Relaxed structures: Mg3CdSn2O6

One point defect at a time was put into Mg3CdSn2O6: O vacancy (site 4 of 6); Mg vacancy (site 1 of 3); Mg interstitial. The perfect cell has 24 atoms. Its lattice was held, and the atoms relaxed.

Mg3CdSn2O6 (Pm), relaxed in HSE06+D3 (VASP):
{"group": "Pm", "cell": {"a": 6.526, "b": 4.134, "c": 6.767, "beta": 113.04}, "sites": [["Cd", "1b", 0.7719, 0.5, 0.4591], ["Mg", "1a", 0.0545, 0, 0.7469], ["Mg", "1a", 0.3935, 0, 0.3794], ["Mg", "1b", 0.1291, 0.5, 0.0881], ["O", "1a", 0.0974, 0, 0.0658], ["O", "1a", 0.2635, 0, 0.5977], ["O", "1a", 0.735, 0, 0.542], ["O", "1b", 0.1076, 0.5, 0.7813], ["O", "1b", 0.3894, 0.5, 0.3611], ["O", "1b", 0.885, 0.5, 0.194], ["Sn", "1a", 0.7763, 0, 0.0807], ["Sn", "1b", 0.3967, 0.5, 0.7038]]}

Mg3CdSn2O6 (Pm), relaxed in rVV10 (our DFT code):
{"group": "Pm", "cell": {"a": 6.696, "b": 4.275, "c": 6.755, "beta": 113.51}, "sites": [["Cd", "1b", 0.5475, 0.5, 0.2387], ["Mg", "1a", 0.2608, 0, 0.9512], ["Mg", "1a", 0.6177, 0, 0.6062], ["Mg", "1b", 0.9094, 0.5, 0.8673], ["O", "1a", 0.3974, 0, 0.736], ["O", "1a", 0.4683, 0, 0.2689], ["O", "1a", 0.9289, 0, 0.8862], ["O", "1b", 0.2273, 0.5, 0.9104], ["O", "1b", 0.6333, 0.5, 0.6072], ["O", "1b", 0.8062, 0.5, 0.1074], ["Sn", "1a", 0.9167, 0, 0.2086], ["Sn", "1b", 0.2865, 0.5, 0.6118]]}

Mg3CdSn2O6 (Pm), relaxed in r2SCAN+D3(BJ) (our DFT code):
{"group": "Pm", "cell": {"a": 6.471, "b": 4.138, "c": 6.787, "beta": 113.08}, "sites": [["Cd", "1b", 0.7744, 0.5, 0.4622], ["Mg", "1a", 0.0558, 0, 0.7484], ["Mg", "1a", 0.3916, 0, 0.3754], ["Mg", "1b", 0.1274, 0.5, 0.0863], ["O", "1a", 0.095, 0, 0.0657], ["O", "1a", 0.2625, 0, 0.5948], ["O", "1a", 0.7353, 0, 0.5402], ["O", "1b", 0.1095, 0.5, 0.7823], ["O", "1b", 0.3894, 0.5, 0.3595], ["O", "1b", 0.8862, 0.5, 0.1975], ["Sn", "1a", 0.7734, 0, 0.0871], ["Sn", "1b", 0.3994, 0.5, 0.7008]]}

A neutral O vacancy (site 4 of 6) in Mg3CdSn2O6 (Pm), 24-atom cell, spin-polarized, relaxed in HSE06+D3 (VASP):
23
Lattice="4.6016 0 5.7132 -1.8769 4.134 6.5011 -1.8769 -4.134 6.5011" pbc="T T T"
O 0.897 0 2.618
Mg 2.728 0 3.554
O -0.745 -2.116 5.168
O -0.745 2.116 5.168
O 4.066 0 5.326
Sn -0.19 0 5.837
Mg 3.76 0 7.351
Sn 1.459 -2.047 7.961
Sn 1.459 2.047 7.961
O 2.139 0 8.547
O -1.101 0 9.382
Cd -1.445 -2.117 9.843
Cd -1.445 2.117 9.843
Mg 0.845 0 10.074
O 0.844 -2.055 10.214
O 0.844 2.055 10.214
Mg 2.078 -2.063 11.729
Mg 2.078 2.063 11.729
O 2.299 0 11.867
Sn -2.133 0 12.346
O 1.619 -2.051 13.701
O 1.619 2.051 13.701
Mg 1.933 0 13.868

A neutral O vacancy (site 4 of 6) in Mg3CdSn2O6 (Pm), 24-atom cell, spin-polarized, relaxed in rVV10 (our DFT code):
23
Lattice="4.764 0 5.6285 -1.9461 4.275 6.4066 -1.9461 -4.275 6.4066" pbc="T T T"
O 0.938 0 2.59
Mg 2.773 0 3.521
O -0.825 -2.223 5.129
O -0.825 2.223 5.129
O 4.066 0 5.248
Sn -0.276 0 5.704
Mg 3.911 0 7.294
Sn 1.56 -2.094 7.761
Sn 1.56 2.094 7.761
O 2.216 0 8.38
O -1.082 0 9.265
Cd -1.448 -2.17 9.752
Cd -1.448 2.17 9.752
Mg 0.897 0 9.919
O 0.877 -2.142 10.004
O 0.877 2.142 10.004
Mg 2.123 -2.144 11.541
Mg 2.123 2.144 11.541
O 2.264 0 11.628
Sn -2.29 0 12.264
O 1.762 -2.088 13.556
O 1.762 2.088 13.556
Mg 2.092 0 13.66

A neutral O vacancy (site 4 of 6) in Mg3CdSn2O6 (Pm), 24-atom cell, spin-polarized, relaxed in r2SCAN+D3(BJ) (our DFT code):
23
Lattice="4.5522 0 5.7256 -1.8688 4.1379 6.5249 -1.8688 -4.1379 6.5249" pbc="T T T"
O 0.941 0 2.532
Mg 2.715 0 3.579
O -0.749 -2.088 5.156
O -0.749 2.088 5.156
O 4.024 0 5.269
Sn -0.162 0 5.844
Mg 3.732 0 7.303
Sn 1.42 -2.029 8.002
Sn 1.42 2.029 8.002
O 2.119 0 8.594
O -1.305 0 9.764
Cd -1.457 -2.203 9.86
Cd -1.457 2.203 9.86
O 0.813 -2.043 10.243
Mg 0.824 0 10.177
O 0.813 2.043 10.243
Mg 2.06 -2.071 11.768
Mg 2.06 2.071 11.768
O 2.262 0 11.927
Sn -2.039 0 12.169
O 1.603 -2.059 13.743
O 1.603 2.059 13.743
Mg 1.881 0 13.948

A neutral Mg vacancy (site 1 of 3) in Mg3CdSn2O6 (Pm), 24-atom cell, relaxed in HSE06+D3 (VASP):
23
Lattice="4.6016 0 5.7132 -1.8769 4.134 6.5011 -1.8769 -4.134 6.5011" pbc="T T T"
O 0.401 0.06 3.314
Mg 2.72 0.007 3.765
O -0.817 2.18 5.055
O -0.627 -2.33 5.281
O 4.06 -0.052 5.395
Sn -0.141 0.145 5.45
Mg 3.563 0.026 7.4
Sn 1.556 -2.455 7.894
Sn 1.581 2.315 7.935
O 1.76 0.288 8.231
Cd -1.52 -1.822 9.525
Cd -1.535 1.874 9.748
O 0.99 -2.093 9.954
Mg 1.003 0.003 10.012
O 0.778 2.134 10.023
O -0.895 -0.073 10.6
O 2.392 0.002 11.431
Mg 2.17 -1.995 11.698
Mg 2.03 1.988 11.747
Sn -2.113 -0.135 12.274
O 1.609 -2.085 13.626
O 1.609 2.148 13.795
O 0.304 -0.077 15.272

A neutral Mg vacancy (site 1 of 3) in Mg3CdSn2O6 (Pm), 24-atom cell, relaxed in rVV10 (our DFT code):
23
Lattice="4.764 0 5.6285 -1.9461 4.275 6.4066 -1.9461 -4.275 6.4066" pbc="T T T"
O 0.503 0.057 3.289
Mg 2.762 0.01 3.704
O -0.886 2.245 4.96
O -0.693 -2.403 5.213
O 4.136 -0.05 5.291
Sn -0.228 0.143 5.455
Mg 3.722 0.025 7.316
Sn 1.675 -2.533 7.722
Sn 1.714 2.388 7.837
O 1.862 0.292 8.089
Cd -1.491 -1.919 9.391
Cd -1.539 1.955 9.605
O 0.975 -2.158 9.818
Mg 0.994 -0.007 9.852
O 0.8 2.202 9.896
O -0.952 -0.06 10.393
O 2.402 0.002 11.273
Mg 2.227 -2.056 11.505
Mg 2.094 2.06 11.556
Sn -2.262 -0.139 12.075
O 1.721 -2.188 13.454
O 1.727 2.255 13.602
O 0.291 -0.065 15.063

A neutral Mg vacancy (site 1 of 3) in Mg3CdSn2O6 (Pm), 24-atom cell, relaxed in r2SCAN+D3(BJ) (our DFT code):
23
Lattice="4.5522 0 5.7256 -1.8688 4.1379 6.5249 -1.8688 -4.1379 6.5249" pbc="T T T"
O 0.417 0.046 3.313
Mg 2.656 0.004 3.769
O -0.804 2.181 5.071
O -0.647 -2.296 5.257
O 4.005 -0.038 5.398
Sn -0.133 0.115 5.461
Mg 3.54 0.024 7.417
Sn 1.522 -2.453 7.928
Sn 1.557 2.311 7.977
O 1.748 0.26 8.268
Cd -1.511 -1.825 9.583
Cd -1.539 1.862 9.756
O 0.938 -2.09 9.99
Mg 0.985 0.005 10.044
O 0.767 2.126 10.061
O -0.905 -0.056 10.637
O 2.351 0.001 11.479
Mg 2.114 -1.993 11.743
Mg 1.999 1.988 11.781
Sn -2.119 -0.109 12.307
O 1.593 -2.091 13.683
O 1.576 2.151 13.818
O 0.294 -0.066 15.34

A neutral Mg interstitial in Mg3CdSn2O6 (Pm), 24-atom cell, relaxed in HSE06+D3 (VASP):
25
Lattice="4.6016 0 5.7132 -1.8769 4.134 6.5011 -1.8769 -4.134 6.5011" pbc="T T T"
O 0.454 -0.147 3.296
Mg 2.454 -0.066 3.762
Mg -1.224 -0.257 4.519
O -0.943 -2.043 5.295
O 3.845 -0.081 5.344
O -0.832 1.446 5.456
Sn 0.473 0.227 6.625
Mg 3.809 -0.099 7.42
Sn 1.5 -2.273 7.967
Sn 1.563 2.322 8.049
O -0.683 0.027 8.361
O 2.192 -0.251 8.691
Cd -1.501 1.711 9.907
Mg 0.65 -0.104 9.964
O 0.853 2.047 10.038
O 0.671 -2.209 10.074
Cd -1.591 -1.854 10.153
O 1.632 -0.134 11.711
Mg 1.946 1.933 11.744
Mg 1.821 -2.138 11.756
Sn -2.247 0.134 12.412
Mg 1.973 -0.076 13.675
O 1.694 1.946 13.763
O 1.703 -2.113 13.883
O 0.354 -0.017 15.16

A neutral Mg interstitial in Mg3CdSn2O6 (Pm), 24-atom cell, relaxed in rVV10 (our DFT code):
25
Lattice="4.764 0 5.6285 -1.9461 4.275 6.4066 -1.9461 -4.275 6.4066" pbc="T T T"
O 0.467 -0.145 3.268
Mg 2.54 -0.068 3.681
Mg -1.321 -0.251 4.459
O -1.008 -2.076 5.221
O 3.93 -0.076 5.265
O -0.9 1.503 5.357
Sn 0.445 0.184 6.529
Mg 3.936 -0.1 7.314
Sn 1.598 -2.384 7.803
Sn 1.655 2.38 7.885
O -0.745 0.01 8.314
O 2.25 -0.218 8.529
Mg 0.664 -0.116 9.825
Cd -1.505 1.823 9.79
O 0.699 -2.301 9.922
O 0.862 2.132 9.906
Cd -1.61 -1.956 10.006
O 1.717 -0.145 11.535
Mg 1.897 -2.212 11.58
Mg 2.032 2.014 11.557
Sn -2.369 0.154 12.233
Mg 2.045 -0.076 13.52
O 1.784 2.012 13.578
O 1.784 -2.192 13.679
O 0.374 -0.037 14.92

A neutral Mg interstitial in Mg3CdSn2O6 (Pm), 24-atom cell, relaxed in r2SCAN+D3(BJ) (our DFT code):
25
Lattice="4.5522 0 5.7256 -1.8688 4.1379 6.5249 -1.8688 -4.1379 6.5249" pbc="T T T"
O 0.451 -0.136 3.295
Mg 2.443 -0.065 3.776
Mg -1.207 -0.253 4.535
O -0.927 -2.048 5.29
O 3.832 -0.084 5.354
O -0.819 1.449 5.474
Sn 0.472 0.209 6.657
Mg 3.756 -0.096 7.432
Sn 1.454 -2.275 8.016
Sn 1.502 2.341 8.07
O -0.7 0.023 8.402
O 2.155 -0.259 8.728
Cd -1.512 1.726 9.92
Mg 0.617 -0.099 10.008
O 0.653 -2.208 10.122
O 0.821 2.045 10.08
Cd -1.606 -1.87 10.166
Mg 1.801 -2.137 11.8
O 1.608 -0.132 11.752
Mg 1.916 1.932 11.783
Sn -2.213 0.118 12.419
Mg 1.917 -0.074 13.721
O 1.651 1.955 13.798
O 1.658 -2.118 13.911
O 0.342 -0.014 15.236
